Relaxed structures: MgSiN2

In MgSiN2 at 12 GPa, every Si atom was replaced by Ge or Pb. Each began in the structure of MgSiN2, and the atoms and the lattice relaxed at 12 GPa within its symmetry.

MgGeN2 (P3m1), at 12 GPa, relaxed in PBEsol (VASP):
{"group": "P3m1", "cell": {"a": 3.132, "c": 5.241}, "sites": [["Ge", "1b", "1/3", "2/3", 0.5226], ["Mg", "1a", 0, 0, 0.9894], ["N", "1a", 0, 0, 0.3838], ["N", "1b", "1/3", "2/3", 0.8542]]}
